Relaxed structures: Pb3S2Se

Films of Pb3S2Se with (100) faces were cut to different thicknesses. Each has the bulk's composition, and bare surfaces. Indices refer to the conventional cell of the ordered crystal (Imm2). On the cubic axes of the simpler crystal in which S and Se aren't told apart, (100) is of the type {110}. The in-plane lattice was held at the bulk's, and all atoms relaxed.

The (100) surface of Pb3S2Se (Imm2), 4.3 Å film, relaxed in PBE (Quantum ESPRESSO):
12
Lattice="4.319 0 0 0 18.2113 0 0 0 15.1505" pbc="T T F"
Se 1.968 12.006 6.412
Pb 1.968 8.868 6.551
Pb 1.968 15.144 6.551
Pb 1.968 2.9 6.873
S 1.968 5.919 6.897
S 1.968 18.094 6.897
S 4.127 8.988 8.253
Pb 4.127 12.006 8.278
S 4.127 15.024 8.253
Pb 4.127 6.039 8.599
Pb 4.127 17.974 8.599
Se 4.127 2.9 8.738

The (100) surface of Pb3S2Se (Imm2), 6.5 Å film, relaxed in PBE (Quantum ESPRESSO):
18
Lattice="4.319 0 0 0 18.2113 0 0 0 17.3011" pbc="T T F"
Se 1.969 12.006 6.507
Pb 1.967 2.9 6.579
S 1.97 5.905 6.634
S 1.97 18.108 6.634
Pb 1.966 8.88 6.684
Pb 1.966 15.132 6.684
Se 4.127 2.9 8.651
Pb 4.127 5.955 8.651
S 4.126 8.97 8.651
Pb 4.128 12.006 8.651
S 4.126 15.043 8.651
Pb 4.127 18.057 8.651
Pb 1.966 8.88 10.617
Pb 1.966 15.132 10.617
Pb 1.967 2.9 10.722
S 1.97 5.905 10.667
S 1.97 18.108 10.667
Se 1.969 12.006 10.794

The (100) surface of Pb3S2Se (Imm2), 8.6 Å film, relaxed in PBE (Quantum ESPRESSO):
24
Lattice="4.319 0 0 0 18.2113 0 0 0 19.4516" pbc="T T F"
Se 1.968 12.006 6.273
Pb 1.968 8.879 6.537
Pb 1.968 15.134 6.537
Pb 1.968 2.9 6.667
S 1.968 5.909 6.699
S 1.968 18.103 6.699
Pb 4.128 12.006 8.188
S 4.127 8.987 8.283
S 4.127 15.025 8.283
Pb 4.127 5.991 8.461
Pb 4.127 18.022 8.461
Se 4.127 2.9 8.563
Se 1.967 12.006 10.889
Pb 1.968 8.916 10.99
Pb 1.968 15.096 10.99
S 1.968 5.92 11.169
S 1.968 18.092 11.169
Pb 1.968 2.9 11.264
S 4.127 8.997 12.752
Pb 4.127 12.006 12.785
S 4.127 15.015 12.752
Pb 4.127 6.028 12.915
Pb 4.127 17.984 12.915
Se 4.127 2.9 13.178
